Crystal record: SnPb3Se3Te (R3m)

SnPb3Se3Te was derived from CdZn3Se3Te (R3m; itself made from CdZn3Se4 by substitution) by replacing Zn by Pb, then replacing Cd by Sn.

How was it computed?
The geometry is from HSE06 (our DFT code, 420 eV cutoff) under symmetry constraints. Values from r2SCAN (our DFT code) and r2SCAN+SOC (our DFT code) follow a separate relaxation.

Computing times, on virtual CPUs of a shared Intel Xeon server
Method | k-points | One run
HSE06 (our DFT code) | 3×3×3 | 95 s on 2 CPUs
r2SCAN (our DFT code) | 4×4×4 | 86 s on 1 CPU
r2SCAN+SOC (our DFT code) | 4×4×4 | 1.7 min on 2 CPUs
mBEEF (VASP) | 4×4×4 | not given
DD-RSH-CAM (our DFT code) | 2×2×2 | 69 s on 1 CPU
One run is the wall time to compute the 8-atom cell from scratch, at fixed geometry with those k-points, plus any analysis of its bands, orbitals and charges, which differs between methods. One run of DD-RSH-CAM (our DFT code) leaves out the run for its permittivity. Semilocal runs correct the energies, forces and stresses of HSE06 (our DFT code) for a coarse k-mesh, and a single run's time leaves them out.

A machine-learned potential finds that this structure, once disturbed, distorts and gains at least 109 meV per atom. The HSE06 k-mesh is coarse, which can put its gap about 0.05 eV off.

Where are the atoms?
The crystal is trigonal (R3m). Its primitive cell in POSCAR format:
SnPb3Se3Te
1.0
5.2431 3.0271 2.8288
-5.2431 3.0271 2.8288
0 -6.0542 2.8288
Pb Se Sn Te
3 3 1 1
Direct
0.5313 0.0589 0.5313
0.5313 0.5313 0.0589
0.0589 0.5313 0.5313
0.7221 0.2013 0.2013
0.2013 0.2013 0.7221
0.2013 0.7221 0.2013
0.0493 0.0493 0.0493
0.7046 0.7046 0.7046

What does the calculation predict?
Method | Band gap (eV) | Formation energy (eV/atom) | Volume per atom (Å³) | Harmonic-mean electron mass (m_e)
HSE06 | 1.39 | −0.403 | 33.67 | n/a
r2SCAN | 1.14 | −0.456 | 33.50 | 0.478
r2SCAN+SOC | 0.85 | −0.390 | 33.56 | 0.570

In HSE06 the gap is indirect. The tight-binding model GFN1-xTB disagrees on the volume per atom, giving 29.42 Å³. LDA in the program VASP disagrees on the volume per atom, giving 30.22 Å³.

What is known of its stability?
The polar vibrations of monochalcogenides of Ge, Sn or Pb are sensitive to the pseudopotential, the basis and, with a narrow gap or none, the k-mesh. Under one functional, two programs can differ on them by tens of cm⁻¹, and even on whether the cell is stable, so a difference between methods needn't come from the functional. At 0 K, HSE06 finds no imaginary vibration at the zone centre, though PBEsol in our DFT code finds almost no stiffness against one strain.